Relaxed structures: Ca2PtAuN

One point defect at a time was put into Ca2PtAuN: N vacancy; Pt vacancy; Pt-on-Au antisite. The perfect cell has 30 atoms. Its lattice was held, and the atoms relaxed.

Ca2PtAuN (P4/mmm), relaxed in PBEsol:
{"group": "P4/mmm", "cell": {"a": 4.951, "c": 3.821}, "sites": [["Au", "1c", 0.5, 0.5, 0], ["Ca", "2e", 0, 0.5, 0.5], ["N", "1b", 0, 0, 0.5], ["Pt", "1a", 0, 0, 0]]}

Ca2PtAuN (P4/mmm), relaxed in r2SCAN+SOC:
{"group": "P4/mmm", "cell": {"a": 4.993, "c": 3.845}, "sites": [["Au", "1c", 0.5, 0.5, 0], ["Ca", "2e", 0, 0.5, 0.5], ["N", "1b", 0, 0, 0.5], ["Pt", "1a", 0, 0, 0]]}

A neutral N vacancy in Ca2PtAuN (P4/mmm), 30-atom cell, relaxed in r2SCAN:
{"group": "I4/mmm", "cell": {"a": 7.055, "c": 23.156}, "sites": [["Au", "4d", 0, 0.5, 0.25], ["Au", "8g", 0, 0.5, 0.0826], ["Ca", "8h", 0.2498, 0.2498, 0], ["Ca", "16m", 0.246, 0.246, 0.1655], ["N", "2b", 0, 0, 0.5], ["N", "4e", 0, 0, 0.1579], ["N", "4e", 0, 0, 0.3316], ["Pt", "4e", 0, 0, 0.0679], ["Pt", "4e", 0, 0, 0.2468], ["Pt", "4e", 0, 0, 0.416]]}

A neutral N vacancy in Ca2PtAuN (P4/mmm), 30-atom cell, relaxed in PBEsol:
{"group": "I4/mmm", "cell": {"a": 7.001, "c": 22.926}, "sites": [["Au", "4d", 0, 0.5, 0.25], ["Au", "8g", 0, 0.5, 0.0822], ["Ca", "8h", 0.2492, 0.2492, 0], ["Ca", "16m", 0.2463, 0.2463, 0.1653], ["N", "2b", 0, 0, 0.5], ["N", "4e", 0, 0, 0.1586], ["N", "4e", 0, 0, 0.3318], ["Pt", "4e", 0, 0, 0.0687], ["Pt", "4e", 0, 0, 0.247], ["Pt", "4e", 0, 0, 0.4161]]}

A neutral N vacancy in Ca2PtAuN (P4/mmm), 30-atom cell, relaxed in r2SCAN+SOC:
{"group": "I4/mmm", "cell": {"a": 7.061, "c": 23.068}, "sites": [["Au", "4d", 0, 0.5, 0.25], ["Au", "8g", 0, 0.5, 0.0827], ["Ca", "8h", 0.25, 0.25, 0], ["Ca", "16m", 0.2465, 0.2465, 0.1655], ["N", "2b", 0, 0, 0.5], ["N", "4e", 0, 0, 0.158], ["N", "4e", 0, 0, 0.3315], ["Pt", "4e", 0, 0, 0.0686], ["Pt", "4e", 0, 0, 0.2467], ["Pt", "4e", 0, 0, 0.4159]]}

A neutral Pt vacancy in Ca2PtAuN (P4/mmm), 30-atom cell, relaxed in r2SCAN:
{"group": "I4/mmm", "cell": {"a": 7.055, "c": 23.156}, "sites": [["Au", "4c", 0, 0.5, 0], ["Au", "8g", 0, 0.5, 0.1671], ["Ca", "8f", 0.25, 0.25, 0.25], ["Ca", "16m", 0.2417, 0.2417, 0.0837], ["N", "4e", 0, 0, 0.083], ["N", "4e", 0, 0, 0.2544], ["N", "4e", 0, 0, 0.4187], ["Pt", "2b", 0, 0, 0.5], ["Pt", "4e", 0, 0, 0.1687], ["Pt", "4e", 0, 0, 0.3366]]}

A neutral Pt vacancy in Ca2PtAuN (P4/mmm), 30-atom cell, relaxed in PBEsol:
{"group": "I4/mmm", "cell": {"a": 7.001, "c": 22.926}, "sites": [["Au", "4c", 0, 0.5, 0], ["Au", "8g", 0, 0.5, 0.1669], ["Ca", "8f", 0.25, 0.25, 0.25], ["Ca", "16m", 0.2422, 0.2422, 0.0833], ["N", "4e", 0, 0, 0.0825], ["N", "4e", 0, 0, 0.2534], ["N", "4e", 0, 0, 0.4182], ["Pt", "2b", 0, 0, 0.5], ["Pt", "4e", 0, 0, 0.168], ["Pt", "4e", 0, 0, 0.3359]]}

A neutral Pt vacancy in Ca2PtAuN (P4/mmm), 30-atom cell, relaxed in r2SCAN+SOC:
{"group": "I4/mmm", "cell": {"a": 7.061, "c": 23.068}, "sites": [["Au", "4c", 0, 0.5, 0], ["Au", "8g", 0, 0.5, 0.1671], ["Ca", "8f", 0.25, 0.25, 0.25], ["Ca", "16m", 0.2421, 0.2421, 0.0833], ["N", "4e", 0, 0, 0.0832], ["N", "4e", 0, 0, 0.2539], ["N", "4e", 0, 0, 0.4183], ["Pt", "2b", 0, 0, 0.5], ["Pt", "4e", 0, 0, 0.1685], ["Pt", "4e", 0, 0, 0.3361]]}

A neutral Pt-on-Au antisite in Ca2PtAuN (P4/mmm), 30-atom cell, relaxed in r2SCAN:
{"group": "I4/mmm", "cell": {"a": 7.055, "c": 23.156}, "sites": [["Au", "2b", 0, 0, 0.5], ["Au", "4e", 0, 0, 0.1671], ["Au", "4e", 0, 0, 0.3349], ["Ca", "8f", 0.25, 0.25, 0.25], ["Ca", "16m", 0.2457, 0.2457, 0.0811], ["N", "4d", 0, 0.5, 0.25], ["N", "8g", 0, 0.5, 0.0833], ["Pt", "2a", 0, 0, 0], ["Pt", "4c", 0, 0.5, 0], ["Pt", "8g", 0, 0.5, 0.1665]]}

A neutral Pt-on-Au antisite in Ca2PtAuN (P4/mmm), 30-atom cell, relaxed in PBEsol:
{"group": "I4/mmm", "cell": {"a": 7.001, "c": 22.926}, "sites": [["Au", "2b", 0, 0, 0.5], ["Au", "4e", 0, 0, 0.167], ["Au", "4e", 0, 0, 0.3349], ["Ca", "8f", 0.25, 0.25, 0.25], ["Ca", "16m", 0.2459, 0.2459, 0.0813], ["N", "4d", 0, 0.5, 0.25], ["N", "8g", 0, 0.5, 0.0833], ["Pt", "2a", 0, 0, 0], ["Pt", "4c", 0, 0.5, 0], ["Pt", "8g", 0, 0.5, 0.1665]]}

A neutral Pt-on-Au antisite in Ca2PtAuN (P4/mmm), 30-atom cell, relaxed in r2SCAN+SOC:
{"group": "I4/mmm", "cell": {"a": 7.061, "c": 23.068}, "sites": [["Au", "2b", 0, 0, 0.5], ["Au", "4e", 0, 0, 0.1669], ["Au", "4e", 0, 0, 0.3348], ["Ca", "8f", 0.25, 0.25, 0.25], ["Ca", "16m", 0.2459, 0.2459, 0.0812], ["N", "4d", 0, 0.5, 0.25], ["N", "8g", 0, 0.5, 0.0833], ["Pt", "2a", 0, 0, 0], ["Pt", "4c", 0, 0.5, 0], ["Pt", "8g", 0, 0.5, 0.1665]]}
